Relaxed structures: TiHfCN

In TiHfCN, one Ti atom in 8 (next to 2 C and 4 N) was replaced by Sn or Bi. All runs used one cell of 32 atoms, in which the atoms and the lattice relaxed.

TiHfCN (Pmm2), relaxed in r2SCAN:
{"group": "Pmm2", "cell": {"a": 3.154, "b": 4.428, "c": 6.332}, "sites": [["C", "1b", 0, 0.5, 0.5038], ["C", "1c", 0.5, 0, 0.2477], ["Hf", "1a", 0, 0, 0.0029], ["Hf", "1a", 0, 0, 0.4997], ["N", "1b", 0, 0.5, 0.995], ["N", "1c", 0.5, 0, 0.7528], ["Ti", "1d", 0.5, 0.5, 0.2585], ["Ti", "1d", 0.5, 0.5, 0.7396]]}

TiHfCN (Pmm2), relaxed in PBEsol:
{"group": "Pmm2", "cell": {"a": 3.133, "b": 4.402, "c": 6.284}, "sites": [["C", "1a", 0, 0, 0.5033], ["C", "1d", 0.5, 0.5, 0.2481], ["Hf", "1b", 0, 0.5, 0.0021], ["Hf", "1b", 0, 0.5, 0.5002], ["N", "1a", 0, 0, 0.9957], ["N", "1d", 0.5, 0.5, 0.7524], ["Ti", "1c", 0.5, 0, 0.2567], ["Ti", "1c", 0.5, 0, 0.7415]]}

TiHfCN (Pmm2), relaxed in HSE06:
{"group": "Pmm2", "cell": {"a": 3.146, "b": 4.413, "c": 6.318}, "sites": [["C", "1b", 0, 0.5, 0.5042], ["C", "1c", 0.5, 0, 0.2477], ["Hf", "1a", 0, 0, 0.003], ["Hf", "1a", 0, 0, 0.4998], ["N", "1b", 0, 0.5, 0.9943], ["N", "1c", 0.5, 0, 0.7529], ["Ti", "1d", 0.5, 0.5, 0.2596], ["Ti", "1d", 0.5, 0.5, 0.7386]]}

TiHfCN (Pmm2), relaxed in HSEsol:
{"group": "Pmm2", "cell": {"a": 3.126, "b": 4.387, "c": 6.275}, "sites": [["C", "1b", 0, 0.5, 0.504], ["C", "1c", 0.5, 0, 0.2478], ["Hf", "1a", 0, 0, 0.0026], ["Hf", "1a", 0, 0, 0.5001], ["N", "1b", 0, 0.5, 0.9946], ["N", "1c", 0.5, 0, 0.7528], ["Ti", "1d", 0.5, 0.5, 0.2586], ["Ti", "1d", 0.5, 0.5, 0.7395]]}

Sn substituting for Ti (next to 2 C and 4 N) in TiHfCN (Pmm2), 1 in 8, relaxed in r2SCAN:
{"group": "Fmm2", "cell": {"a": 8.929, "b": 12.682, "c": 12.715}, "sites": [["C", "8b", 0.25, 0.25, 0.251], ["C", "8c", 0, 0.125, 0.6236], ["C", "8c", 0, 0.1288, 0.1241], ["C", "8d", 0.2484, 0, 0.2507], ["Hf", "16e", 0.2472, 0.1257, 0.3725], ["Hf", "16e", 0.2486, 0.126, 0.6262], ["N", "8b", 0.25, 0.25, 0.4987], ["N", "8c", 0, 0.1237, 0.8766], ["N", "8c", 0, 0.1254, 0.377], ["N", "8d", 0.2447, 0, 0.4976], ["Sn", "4a", 0, 0, 0.0029], ["Ti", "4a", 0, 0, 0.2493], ["Ti", "4a", 0, 0, 0.506], ["Ti", "4a", 0, 0, 0.7425], ["Ti", "8c", 0, 0.2441, 0.5068], ["Ti", "8c", 0, 0.2486, 0.7463]]}

Sn substituting for Ti (next to 2 C and 4 N) in TiHfCN (Pmm2), 1 in 8, relaxed in PBEsol:
{"group": "Fmm2", "cell": {"a": 8.877, "b": 12.605, "c": 12.629}, "sites": [["C", "8b", 0.25, 0.25, 0.2507], ["C", "8c", 0, 0.1249, 0.6238], ["C", "8c", 0, 0.1294, 0.1248], ["C", "8d", 0.2488, 0, 0.2505], ["Hf", "16e", 0.2477, 0.1258, 0.3728], ["Hf", "16e", 0.2485, 0.126, 0.6259], ["N", "8b", 0.25, 0.25, 0.4988], ["N", "8c", 0, 0.1246, 0.8756], ["N", "8c", 0, 0.1253, 0.3768], ["N", "8d", 0.2434, 0, 0.4978], ["Sn", "4a", 0, 0, 0.0039], ["Ti", "4a", 0, 0, 0.2508], ["Ti", "4a", 0, 0, 0.5047], ["Ti", "4a", 0, 0, 0.7431], ["Ti", "8c", 0, 0.2439, 0.5056], ["Ti", "8c", 0, 0.2489, 0.7469]]}

Sn substituting for Ti (next to 2 C and 4 N) in TiHfCN (Pmm2), 1 in 8, relaxed in HSE06:
{"group": "Fmm2", "cell": {"a": 8.902, "b": 12.648, "c": 12.68}, "sites": [["C", "8b", 0.25, 0.25, 0.251], ["C", "8c", 0, 0.1252, 0.6236], ["C", "8c", 0, 0.1291, 0.1241], ["C", "8d", 0.2479, 0, 0.2506], ["Hf", "16e", 0.2472, 0.1257, 0.3725], ["Hf", "16e", 0.2485, 0.126, 0.6261], ["N", "8b", 0.25, 0.25, 0.4986], ["N", "8c", 0, 0.1238, 0.8767], ["N", "8c", 0, 0.1254, 0.3771], ["N", "8d", 0.2449, 0, 0.4976], ["Sn", "4a", 0, 0, 0.003], ["Ti", "4a", 0, 0, 0.2486], ["Ti", "4a", 0, 0, 0.5067], ["Ti", "4a", 0, 0, 0.742], ["Ti", "8c", 0, 0.2437, 0.5073], ["Ti", "8c", 0, 0.2479, 0.7459]]}

Sn substituting for Ti (next to 2 C and 4 N) in TiHfCN (Pmm2), 1 in 8, relaxed in HSEsol:
{"group": "Fmm2", "cell": {"a": 8.848, "b": 12.566, "c": 12.593}, "sites": [["C", "8b", 0.25, 0.25, 0.251], ["C", "8c", 0, 0.1252, 0.6236], ["C", "8c", 0, 0.1292, 0.1243], ["C", "8d", 0.2481, 0, 0.2506], ["Hf", "16e", 0.2474, 0.1257, 0.3727], ["Hf", "16e", 0.2485, 0.126, 0.6259], ["N", "8b", 0.25, 0.25, 0.4987], ["N", "8c", 0, 0.1241, 0.8765], ["N", "8c", 0, 0.1253, 0.377], ["N", "8d", 0.2447, 0, 0.4977], ["Sn", "4a", 0, 0, 0.0032], ["Ti", "4a", 0, 0, 0.2492], ["Ti", "4a", 0, 0, 0.5061], ["Ti", "4a", 0, 0, 0.7424], ["Ti", "8c", 0, 0.2438, 0.5067], ["Ti", "8c", 0, 0.2481, 0.7463]]}

Bi substituting for Ti (next to 2 C and 4 N) in TiHfCN (Pmm2), 1 in 8, relaxed in r2SCAN:
{"group": "Fmm2", "cell": {"a": 8.972, "b": 12.782, "c": 12.805}, "sites": [["Bi", "4a", 0, 0, 0.003], ["C", "8b", 0.25, 0.25, 0.2507], ["C", "8c", 0, 0.1251, 0.6241], ["C", "8c", 0, 0.132, 0.1295], ["C", "8d", 0.2496, 0, 0.2512], ["Hf", "16e", 0.2472, 0.1263, 0.3721], ["Hf", "16e", 0.249, 0.1263, 0.6267], ["N", "8b", 0.25, 0.25, 0.4986], ["N", "8c", 0, 0.1244, 0.3777], ["N", "8c", 0, 0.1385, 0.8679], ["N", "8d", 0.2318, 0, 0.498], ["Ti", "4a", 0, 0, 0.2504], ["Ti", "4a", 0, 0, 0.5068], ["Ti", "4a", 0, 0, 0.7408], ["Ti", "8c", 0, 0.2434, 0.5064], ["Ti", "8c", 0, 0.2461, 0.7476]]}

Bi substituting for Ti (next to 2 C and 4 N) in TiHfCN (Pmm2), 1 in 8, relaxed in PBEsol:
{"group": "Fmm2", "cell": {"a": 8.916, "b": 12.7, "c": 12.713}, "sites": [["Bi", "4a", 0, 0, 0.0028], ["C", "8b", 0.25, 0.25, 0.2506], ["C", "8c", 0, 0.1249, 0.6243], ["C", "8c", 0, 0.1324, 0.13], ["C", "8d", 0.2498, 0, 0.251], ["Hf", "16e", 0.2475, 0.1263, 0.3725], ["Hf", "16e", 0.2488, 0.1262, 0.6264], ["N", "8b", 0.25, 0.25, 0.4988], ["N", "8c", 0, 0.1244, 0.3774], ["N", "8c", 0, 0.1381, 0.868], ["N", "8d", 0.2316, 0, 0.4982], ["Ti", "4a", 0, 0, 0.2514], ["Ti", "4a", 0, 0, 0.5061], ["Ti", "4a", 0, 0, 0.7416], ["Ti", "8c", 0, 0.2435, 0.5054], ["Ti", "8c", 0, 0.2469, 0.7478]]}

Bi substituting for Ti (next to 2 C and 4 N) in TiHfCN (Pmm2), 1 in 8, relaxed in HSE06:
{"group": "Fmm2", "cell": {"a": 8.943, "b": 12.75, "c": 12.774}, "sites": [["Bi", "4a", 0, 0, 0.0033], ["C", "8b", 0.25, 0.25, 0.2507], ["C", "8c", 0, 0.1254, 0.624], ["C", "8c", 0, 0.132, 0.1294], ["C", "8d", 0.2493, 0, 0.2512], ["Hf", "16e", 0.2476, 0.1262, 0.3722], ["Hf", "16e", 0.2491, 0.1261, 0.6267], ["N", "8b", 0.25, 0.25, 0.4986], ["N", "8c", 0, 0.1244, 0.378], ["N", "8c", 0, 0.1396, 0.8678], ["N", "8d", 0.2312, 0, 0.498], ["Ti", "4a", 0, 0, 0.2499], ["Ti", "4a", 0, 0, 0.5073], ["Ti", "4a", 0, 0, 0.74], ["Ti", "8c", 0, 0.2431, 0.507], ["Ti", "8c", 0, 0.2456, 0.7474]]}

Bi substituting for Ti (next to 2 C and 4 N) in TiHfCN (Pmm2), 1 in 8, relaxed in HSEsol:
{"group": "Fmm2", "cell": {"a": 8.89, "b": 12.668, "c": 12.685}, "sites": [["Bi", "4a", 0, 0, 0.0035], ["C", "8b", 0.25, 0.25, 0.2507], ["C", "8c", 0, 0.1253, 0.624], ["C", "8c", 0, 0.1321, 0.1295], ["C", "8d", 0.2495, 0, 0.2512], ["Hf", "16e", 0.248, 0.1262, 0.3724], ["Hf", "16e", 0.2489, 0.1261, 0.6265], ["N", "8b", 0.25, 0.25, 0.4986], ["N", "8c", 0, 0.1243, 0.3778], ["N", "8c", 0, 0.1396, 0.8679], ["N", "8d", 0.2312, 0, 0.4982], ["Ti", "4a", 0, 0, 0.2507], ["Ti", "4a", 0, 0, 0.5066], ["Ti", "4a", 0, 0, 0.7405], ["Ti", "8c", 0, 0.2431, 0.5062], ["Ti", "8c", 0, 0.2463, 0.7476]]}
